Relaxed structures: RbGeBrI2

In RbGeBrI2, a fraction x of the Br atoms was replaced by Cl. Every composition used one cell of 15 atoms with 3 of these sites, and the atoms and the lattice relaxed.

RbGeBrI2 (Cm), relaxed in PBEsol (GPAW):
{"group": "Cm", "cell": {"a": 8.259, "b": 8.252, "c": 5.498, "beta": 90.67}, "sites": [["Br", "2a", 0.0206, 0.5, 0.0025], ["Ge", "2a", 0.0081, 0.5, 0.5417], ["I", "4b", 0.2651, 0.2493, 0.5036], ["Rb", "2a", 0.003, 0, 0.0105]]}
